Relaxed structures: Bi2Se3

Films of Bi2Se3 with (100) faces were cut to different thicknesses. Each has the bulk's composition, and bare surfaces. The in-plane lattice was held at the bulk's, and all atoms relaxed.

Bi2Se3 (P21/m), relaxed in HSE06:
{"group": "P2_1/m", "cell": {"a": 7.545, "b": 4.146, "c": 10.384, "beta": 90.71}, "sites": [["Bi", "2e", 0.0883, 0.25, 0.1486], ["Bi", "2e", 0.2482, 0.75, 0.4874], ["Se", "2e", 0.0629, 0.25, 0.6643], ["Se", "2e", 0.2322, 0.75, 0.9945], ["Se", "2e", 0.4037, 0.25, 0.3414]]}

The (100) surface of Bi2Se3 (P21/m), 7.2 Å film, relaxed in HSE06:
10
Lattice="4.1449 0 0 0 10.3883 0 0 0 19.0917" pbc="T T F"
Se 1.036 3.263 6.504
Bi 3.109 4.734 7.669
Se 3.109 10.189 7.753
Bi 1.036 1.385 8.808
Se 1.036 6.723 9.104
Se 3.109 3.393 9.988
Bi 3.109 8.73 10.284
Se 1.036 10.315 11.338
Bi 1.036 5.382 11.423
Se 3.109 6.852 12.588

The (100) surface of Bi2Se3 (P21/m), 7.2 Å film, relaxed in PBEsol:
10
Lattice="4.1185 -0.0003 0 -0.0008 10.2176 0 0 0 19.0917" pbc="T T F"
Se 1.029 3.226 6.496
Bi 3.088 4.692 7.7
Se 3.088 9.964 7.739
Bi 1.029 1.361 8.791
Se 1.029 6.65 9.074
Se 3.089 3.299 10.018
Bi 3.088 8.588 10.301
Bi 1.029 5.257 11.392
Se 1.029 10.203 11.353
Se 3.089 6.723 12.595

The (100) surface of Bi2Se3 (P21/m), 7.2 Å film, relaxed in r2SCAN:
10
Lattice="4.1628 0 0 0 10.3836 0 0 0 19.0917" pbc="T T F"
Se 1.041 3.275 6.484
Bi 3.122 4.747 7.66
Se 3.122 10.158 7.744
Bi 1.041 1.378 8.79
Se 1.041 6.73 9.109
Se 3.122 3.381 9.983
Bi 3.122 8.733 10.301
Se 1.041 10.337 11.348
Bi 1.041 5.364 11.432
Se 3.122 6.836 12.607

The (100) surface of Bi2Se3 (P21/m), 14.4 Å film, relaxed in HSE06:
20
Lattice="4.1449 0 0 0 10.3883 0 0 0 26.3124" pbc="T T F"
Se 1.036 3.139 6.327
Bi 3.109 4.62 7.497
Se 3.109 10.033 7.557
Bi 1.036 1.244 8.613
Se 1.036 6.586 8.878
Se 3.109 3.228 9.809
Bi 3.109 8.576 10.024
Se 1.036 10.155 11.109
Bi 1.036 5.135 11.224
Se 3.109 6.644 12.4
Se 1.036 3.335 13.912
Bi 3.109 4.844 15.088
Se 3.109 10.212 15.204
Bi 1.036 1.403 16.289
Se 1.036 6.751 16.504
Se 3.109 3.394 17.434
Bi 3.109 8.736 17.699
Bi 1.036 5.359 18.816
Se 1.036 10.335 18.756
Se 3.109 6.84 19.986

The (100) surface of Bi2Se3 (P21/m), 14.4 Å film, relaxed in PBEsol:
20
Lattice="4.1185 -0.0003 0 -0.0008 10.2176 0 0 0 26.3124" pbc="T T F"
Se 1.03 3.256 6.583
Bi 3.089 4.762 7.767
Se 3.088 10.014 7.797
Bi 1.03 1.404 8.862
Se 1.03 6.718 9.029
Se 3.089 3.331 10.097
Bi 3.089 8.602 10.28
Bi 1.03 5.191 11.394
Se 1.03 10.191 11.393
Se 3.089 6.698 12.662
Se 1.029 3.117 13.65
Bi 3.088 4.624 14.918
Se 3.087 9.842 14.919
Bi 1.029 1.213 16.033
Se 1.029 6.484 16.215
Se 3.088 3.097 17.283
Bi 3.088 8.411 17.451
Bi 1.029 5.053 18.545
Se 1.029 10.018 18.515
Se 3.088 6.559 19.729

The (100) surface of Bi2Se3 (P21/m), 14.4 Å film, relaxed in r2SCAN:
20
Lattice="4.1628 0 0 0 10.3836 0 0 0 26.3124" pbc="T T F"
Se 1.041 3.259 6.443
Bi 3.122 4.758 7.606
Se 3.122 10.14 7.68
Bi 1.041 1.361 8.737
Se 1.041 6.74 8.957
Se 3.122 3.353 9.938
Bi 3.122 8.693 10.165
Bi 1.041 5.241 11.312
Se 1.041 10.282 11.258
Se 3.122 6.741 12.543
Se 1.041 3.234 13.769
Bi 3.122 4.734 15
Se 3.122 10.076 15.055
Bi 1.041 1.282 16.148
Se 1.041 6.622 16.375
Se 3.122 3.235 17.355
Bi 3.122 8.614 17.575
Se 1.041 10.218 18.632
Bi 1.041 5.217 18.706
Se 3.122 6.716 19.869

The (100) surface of Bi2Se3 (P21/m), 21.7 Å film, relaxed in HSE06:
30
Lattice="4.1449 0 0 0 10.3883 0 0 0 33.5331" pbc="T T F"
Se 1.036 3.107 6.18
Bi 3.108 4.586 7.352
Se 3.108 9.982 7.416
Bi 1.036 1.204 8.465
Se 1.036 6.549 8.736
Se 3.108 3.183 9.659
Bi 3.108 8.534 9.876
Se 1.036 10.121 10.959
Bi 1.036 5.079 11.083
Se 3.108 6.583 12.267
Se 1.036 3.251 13.712
Bi 3.109 4.767 14.897
Se 3.109 10.025 15.016
Bi 1.036 1.259 16.084
Se 1.036 6.622 16.305
Se 3.109 3.221 17.228
Bi 3.109 8.584 17.449
Se 1.036 10.207 18.517
Bi 1.036 5.076 18.636
Se 3.109 6.592 19.821
Se 1.036 3.26 21.266
Bi 3.109 4.764 22.45
Se 3.109 10.111 22.574
Bi 1.036 1.309 23.657
Se 1.037 6.66 23.874
Se 3.109 3.294 24.797
Bi 3.109 8.639 25.068
Se 1.037 10.249 26.117
Bi 1.037 5.257 26.181
Se 3.109 6.736 27.353

The (100) surface of Bi2Se3 (P21/m), 21.7 Å film, relaxed in PBEsol:
30
Lattice="4.1185 -0.0003 0 -0.0008 10.2176 0 0 0 33.5331" pbc="T T F"
Se 1.029 3.169 6.541
Bi 3.088 4.67 7.735
Se 3.087 9.93 7.745
Bi 1.029 1.318 8.818
Se 1.029 6.619 8.998
Se 3.088 3.236 10.066
Bi 3.088 8.515 10.223
Se 1.029 10.101 11.346
Bi 1.029 5.099 11.375
Se 3.088 6.631 12.609
Se 1.029 3.143 13.722
Bi 3.088 4.705 14.952
Se 3.088 9.877 14.981
Bi 1.03 1.252 16.103
Se 1.029 6.551 16.195
Se 3.089 3.13 17.338
Bi 3.088 8.429 17.43
Bi 1.029 4.976 18.581
Se 1.029 10.022 18.552
Se 3.089 6.538 19.811
Se 1.03 3.05 20.925
Bi 3.089 4.582 22.158
Se 3.088 9.798 22.187
Bi 1.03 1.166 23.31
Se 1.03 6.445 23.467
Se 3.089 3.062 24.536
Bi 3.089 8.363 24.716
Bi 1.03 5.011 25.798
Se 1.03 9.969 25.788
Se 3.089 6.512 26.992

The (100) surface of Bi2Se3 (P21/m), 21.7 Å film, relaxed in r2SCAN:
30
Lattice="4.1628 0 0 0 10.3836 0 0 0 33.5331" pbc="T T F"
Se 1.04 3.237 6.369
Bi 3.121 4.736 7.535
Se 3.121 10.114 7.605
Bi 1.04 1.339 8.661
Se 1.04 6.711 8.885
Se 3.121 3.324 9.863
Bi 3.121 8.666 10.08
Bi 1.04 5.203 11.246
Se 1.04 10.256 11.177
Se 3.122 6.71 12.469
Se 1.041 3.241 13.709
Bi 3.122 4.775 14.924
Se 3.122 10.037 14.998
Bi 1.041 1.263 16.089
Se 1.041 6.637 16.247
Se 3.122 3.201 17.286
Bi 3.122 8.575 17.445
Se 1.041 10.186 18.535
Bi 1.041 5.064 18.609
Se 3.122 6.598 19.824
Se 1.041 3.128 21.064
Bi 3.123 4.635 22.287
Se 3.123 9.966 22.356
Bi 1.041 1.172 23.453
Se 1.041 6.515 23.67
Se 3.123 3.128 24.648
Bi 3.123 8.5 24.873
Se 1.041 10.109 25.928
Bi 1.041 5.103 25.998
Se 3.123 6.602 27.164
